Relaxed structures: HfO2

In HfO2 at 9 GPa, every Hf atom was replaced by Ti or Sn. Each began in the structure of HfO2, and the atoms and the lattice relaxed at 9 GPa within its symmetry.

HfO2 (I41/amd), at 9 GPa, relaxed in PBEsol (VASP):
{"group": "I4_1/amd", "origin": 2, "cell": {"a": 3.936, "c": 10.206}, "sites": [["Hf", "4b", 0, 0.25, 0.375], ["O", "8e", 0, 0.25, 0.1701]]}

HfO2 (I41/amd), at 9 GPa, relaxed in WC (SIESTA):
{"group": "I4_1/amd", "origin": 2, "cell": {"a": 3.944, "c": 10.219}, "sites": [["Hf", "4a", 0, 0.25, 0.875], ["O", "8e", 0, 0.25, 0.0799]]}

TiO2 (I41/amd), at 9 GPa, relaxed in PBEsol (VASP):
{"group": "I4_1/amd", "origin": 2, "cell": {"a": 3.752, "c": 9.221}, "sites": [["O", "8e", 0, 0.25, 0.0873], ["Ti", "4a", 0, 0.25, 0.875]]}

TiO2 (I41/amd), at 9 GPa, relaxed in WC (SIESTA):
{"group": "I4_1/amd", "origin": 2, "cell": {"a": 3.758, "c": 9.216}, "sites": [["O", "8e", 0, 0.25, 0.1624], ["Ti", "4b", 0, 0.25, 0.375]]}

SnO2 (I41/amd), at 9 GPa, relaxed in PBEsol (VASP) (doubtful):
{"group": "I4_1/amd", "origin": 2, "cell": {"a": 3.962, "c": 9.987}, "sites": [["O", "8e", 0, 0.25, 0.0813], ["Sn", "4a", 0, 0.25, 0.875]]}

SnO2 (I41/amd), at 9 GPa, relaxed in WC (SIESTA):
{"group": "I4_1/amd", "origin": 2, "cell": {"a": 4.013, "c": 10.081}, "sites": [["O", "8e", 0, 0.25, 0.1693], ["Sn", "4b", 0, 0.25, 0.375]]}
